HfSn2S2Se4 (C2/m)

The starting structure is that of SnSe2 (P-3m1), with 1/3 of the Se replaced by S and 1/3 of the Sn replaced by Hf in one ordered arrangement.

Method
VASP relaxed the cell in HSE06+D3, with PBE PAW potentials (S, Se, Sn_d, Hf_pv), a 450 eV cutoff, Gaussian smearing of 0.02 eV, 25% exact exchange screened at 0.2 1/Å, Pulay mixing, and energies, forces and stresses corrected to twice the k-points along each axis by r2SCAN's change. That geometry also served for the hybrid HISS+SOC (our DFT code). A copy was also relaxed with r2SCAN+D3(BJ) (our DFT code).

Computing times, on virtual CPUs of a shared AMD EPYC server
Method | k-points | One run
HSE06+D3 (VASP) | 4×3×4 | not given
r2SCAN+D3(BJ) (our DFT code) | 7×5×7 | 1.8 min on 1 CPU
r2SCAN (VASP) | 7×5×7 | not given
HLE17 (VASP) | 7×5×7 | not given
HISS+SOC (our DFT code) | 4×3×4 | 3 min on 8 CPUs
One run is the wall time to compute the 9-atom cell from scratch, at fixed geometry with those k-points, plus any analysis of its bands, orbitals and charges, which differs between methods. Semilocal runs correct the energies, forces and stresses of HSE06+D3 (VASP) for a coarse k-mesh, and a single run's time leaves them out.

The formation energy's elemental references include the S8 molecule. HSE06+D3 (VASP): In tests on layered crystals, this functional mostly had a layer's own lattice within 1%, but put the layers 2 to 3% too far apart. HISS is a doubly range-separated hybrid on PBE, with exact exchange only at middle range. The HSE06+D3 k-mesh is coarse, which can put its gap about 0.05 eV off.

Properties
Property | HSE06+D3 | r2SCAN+D3(BJ) | HISS+SOC
Band gap (eV) | 0.98 | 0.53 | 1.11
Formation energy (eV/atom) | n/a | −0.821 | n/a
Volume per atom (Å³) | 25.56 | 25.21 | n/a
Harmonic-mean electron mass (m_e) | n/a | 0.694 | n/a

In HSE06+D3 the valence edge is mainly Se p; the conduction edge is mainly Sn s and Hf d. rVV10 in our DFT code disagrees on the band gap, giving 0.00 eV. Local-orbital LDA in the program GPAW disagrees on the band gap, giving 0.08 eV.

Stability
At 0 K, rVV10 in our DFT code finds no imaginary vibration at the zone centre.

Structure
The crystal is monoclinic (C2/m). Its primitive cell in POSCAR format:
HfSn2S2Se4
1.0
0 3.728 0
0.0233 0 6.3259
9.7544 -1.864 0.0404
S Se Sn Hf
2 4 2 1
Direct
0.7784 0.2245 0.5569
0.2216 0.7755 0.4431
0.4447 0.2486 0.8895
0.8883 0.75 0.7766
0.1117 0.25 0.2234
0.5553 0.7514 0.1105
0.3318 0.9985 0.6635
0.6682 0.0015 0.3365
0 0 0